Relaxed structures: CsMg2Zn2As3

One point defect at a time was put into CsMg2Zn2As3: Mg vacancy; As interstitial; He interstitial. The perfect cell has 32 atoms. Its lattice was held, and the atoms relaxed.

CsMg2Zn2As3 (Pmmm), relaxed in r2SCAN+D3(BJ)-ATM:
{"group": "Pmmm", "cell": {"a": 4.193, "b": 4.382, "c": 10.692}, "sites": [["As", "1c", 0, 0, 0.5], ["As", "2t", 0.5, 0.5, 0.2176], ["Cs", "1a", 0, 0, 0], ["Mg", "2s", 0.5, 0, 0.3464], ["Zn", "2r", 0, 0.5, 0.3426]]}

A neutral Mg vacancy in CsMg2Zn2As3 (Pmmm), 32-atom cell, relaxed in r2SCAN:
{"group": "Fmm2", "cell": {"a": 8.822, "b": 16.852, "c": 21.57}, "sites": [["As", "8b", 0.25, 0.25, 0.0136], ["As", "8b", 0.25, 0.25, 0.2352], ["As", "8c", 0, 0.1237, 0.3715], ["As", "8c", 0, 0.126, 0.8782], ["As", "8d", 0.243, 0, 0.7361], ["As", "8d", 0.2495, 0, 0.513], ["Cs", "8c", 0, 0.1244, 0.1225], ["Cs", "8c", 0, 0.1258, 0.6248], ["Mg", "4a", 0, 0, 0.2953], ["Mg", "4a", 0, 0, 0.4477], ["Mg", "4a", 0, 0, 0.8075], ["Mg", "8c", 0, 0.244, 0.4503], ["Mg", "8c", 0, 0.2478, 0.7993], ["Zn", "16e", 0.2284, 0.1223, 0.9541], ["Zn", "16e", 0.2447, 0.125, 0.2978]]}

A neutral Mg vacancy in CsMg2Zn2As3 (Pmmm), 32-atom cell, relaxed in PBEsol:
{"group": "Fmm2", "cell": {"a": 8.755, "b": 16.758, "c": 21.197}, "sites": [["As", "8b", 0.25, 0.25, 0.0169], ["As", "8b", 0.25, 0.25, 0.2318], ["As", "8c", 0, 0.1235, 0.3729], ["As", "8c", 0, 0.1248, 0.8781], ["As", "8d", 0.2426, 0, 0.0155], ["As", "8d", 0.2442, 0, 0.7329], ["Cs", "8c", 0, 0.1245, 0.1228], ["Cs", "8c", 0, 0.1253, 0.6242], ["Mg", "4a", 0, 0, 0.295], ["Mg", "4a", 0, 0, 0.4525], ["Mg", "4a", 0, 0, 0.8049], ["Mg", "8c", 0, 0.2455, 0.4518], ["Mg", "8c", 0, 0.2479, 0.7984], ["Zn", "16e", 0.2328, 0.1224, 0.9541], ["Zn", "16e", 0.2473, 0.1253, 0.297]]}

A neutral Mg vacancy in CsMg2Zn2As3 (Pmmm), 32-atom cell, relaxed in r2SCAN+D3(BJ)-ATM:
{"group": "Fmm2", "cell": {"a": 8.764, "b": 16.773, "c": 21.385}, "sites": [["As", "8b", 0.25, 0.25, 0.0147], ["As", "8b", 0.25, 0.25, 0.2342], ["As", "8c", 0, 0.1237, 0.3721], ["As", "8c", 0, 0.1258, 0.878], ["As", "8d", 0.2434, 0, 0.7351], ["As", "8d", 0.2483, 0, 0.0138], ["Cs", "8c", 0, 0.1243, 0.1228], ["Cs", "8c", 0, 0.1257, 0.6247], ["Mg", "4a", 0, 0, 0.2953], ["Mg", "4a", 0, 0, 0.4488], ["Mg", "4a", 0, 0, 0.8068], ["Mg", "8c", 0, 0.2446, 0.4508], ["Mg", "8c", 0, 0.2481, 0.799], ["Zn", "16e", 0.2304, 0.1223, 0.9539], ["Zn", "16e", 0.2462, 0.1251, 0.2976]]}

A neutral As interstitial in CsMg2Zn2As3 (Pmmm), 32-atom cell, spin-polarized, relaxed in r2SCAN:
{"group": "Fmm2", "cell": {"a": 8.822, "b": 21.57, "c": 16.852}, "sites": [["As", "4a", 0, 0, 0.5437], ["As", "8c", 0, 0.1425, 0.1305], ["As", "8c", 0, 0.1444, 0.369], ["As", "8c", 0, 0.1444, 0.8752], ["As", "8c", 0, 0.1537, 0.6334], ["As", "8d", 0.21, 0, 0.9981], ["As", "8d", 0.2465, 0, 0.7497], ["Cs", "8b", 0.25, 0.25, 0.0016], ["Cs", "8b", 0.25, 0.25, 0.2536], ["Mg", "16e", 0.2446, 0.0789, 0.6256], ["Mg", "16e", 0.2486, 0.0776, 0.8752], ["Zn", "8c", 0, 0.0743, 0.2489], ["Zn", "8c", 0, 0.0826, 0.7512], ["Zn", "8c", 0, 0.0871, 0.003], ["Zn", "8c", 0, 0.1072, 0.5019]]}

A neutral As interstitial in CsMg2Zn2As3 (Pmmm), 32-atom cell, spin-polarized, relaxed in PBEsol:
{"group": "Fmm2", "cell": {"a": 8.755, "b": 21.197, "c": 16.758}, "sites": [["As", "4a", 0, 0, 0.5462], ["As", "8c", 0, 0.1461, 0.1314], ["As", "8c", 0, 0.1477, 0.368], ["As", "8c", 0, 0.1479, 0.8746], ["As", "8c", 0, 0.1568, 0.6332], ["As", "8d", 0.2072, 0, 0.9988], ["As", "8d", 0.2456, 0, 0.7496], ["Cs", "8b", 0.25, 0.25, 0.0013], ["Cs", "8b", 0.25, 0.25, 0.2534], ["Mg", "16e", 0.2445, 0.0804, 0.6255], ["Mg", "16e", 0.249, 0.0788, 0.8756], ["Zn", "8c", 0, 0.0746, 0.2488], ["Zn", "8c", 0, 0.083, 0.751], ["Zn", "8c", 0, 0.0898, 0.0031], ["Zn", "8c", 0, 0.1083, 0.5011]]}

A neutral As interstitial in CsMg2Zn2As3 (Pmmm), 32-atom cell, spin-polarized, relaxed in r2SCAN+D3(BJ)-ATM:
{"group": "Fmm2", "cell": {"a": 8.764, "b": 21.385, "c": 16.773}, "sites": [["As", "4a", 0, 0, 0.5443], ["As", "8c", 0, 0.1436, 0.1308], ["As", "8c", 0, 0.1452, 0.3688], ["As", "8c", 0, 0.1455, 0.875], ["As", "8c", 0, 0.1546, 0.6334], ["As", "8d", 0.2092, 0, 0.9982], ["As", "8d", 0.2461, 0, 0.7497], ["Cs", "8b", 0.25, 0.25, 0.0014], ["Cs", "8b", 0.25, 0.25, 0.2536], ["Mg", "16e", 0.2445, 0.0793, 0.6256], ["Mg", "16e", 0.2486, 0.0779, 0.8753], ["Zn", "8c", 0, 0.0744, 0.2489], ["Zn", "8c", 0, 0.0827, 0.7512], ["Zn", "8c", 0, 0.0879, 0.003], ["Zn", "8c", 0, 0.1077, 0.5018]]}

A neutral He interstitial in CsMg2Zn2As3 (Pmmm), 32-atom cell, relaxed in r2SCAN:
{"group": "Fmmm", "cell": {"a": 8.822, "b": 16.852, "c": 21.57}, "sites": [["As", "8i", 0, 0, 0.1425], ["As", "8i", 0, 0, 0.3602], ["As", "16m", 0, 0.2478, 0.3593], ["As", "16o", 0.249, 0.1249, 0], ["Cs", "16k", 0.25, 0.1251, 0.25], ["He", "4a", 0, 0, 0], ["Mg", "16j", 0.25, 0.25, 0.0763], ["Mg", "16n", 0.2499, 0, 0.4227], ["Zn", "16m", 0, 0.1243, 0.4235], ["Zn", "16m", 0, 0.1264, 0.0825]]}

A neutral He interstitial in CsMg2Zn2As3 (Pmmm), 32-atom cell, relaxed in PBEsol:
{"group": "Fmmm", "cell": {"a": 8.755, "b": 16.758, "c": 21.197}, "sites": [["As", "8i", 0, 0, 0.1459], ["As", "8i", 0, 0, 0.3572], ["As", "16m", 0, 0.2474, 0.3559], ["As", "16o", 0.2477, 0.125, 0], ["Cs", "16k", 0.25, 0.125, 0.25], ["He", "4a", 0, 0, 0], ["Mg", "16j", 0.25, 0.25, 0.0777], ["Mg", "16n", 0.2497, 0, 0.0786], ["Zn", "16m", 0, 0.1242, 0.4228], ["Zn", "16m", 0, 0.1266, 0.0837]]}

A neutral He interstitial in CsMg2Zn2As3 (Pmmm), 32-atom cell, relaxed in r2SCAN+D3(BJ)-ATM:
{"group": "Fmmm", "cell": {"a": 8.764, "b": 16.773, "c": 21.385}, "sites": [["As", "8i", 0, 0, 0.1435], ["As", "8i", 0, 0, 0.3592], ["As", "16m", 0, 0.2478, 0.3582], ["As", "16o", 0.2486, 0.1249, 0], ["Cs", "16k", 0.25, 0.1251, 0.25], ["He", "4a", 0, 0, 0], ["Mg", "16j", 0.25, 0.25, 0.0767], ["Mg", "16n", 0.25, 0, 0.4223], ["Zn", "16m", 0, 0.1243, 0.4232], ["Zn", "16m", 0, 0.1264, 0.0826]]}
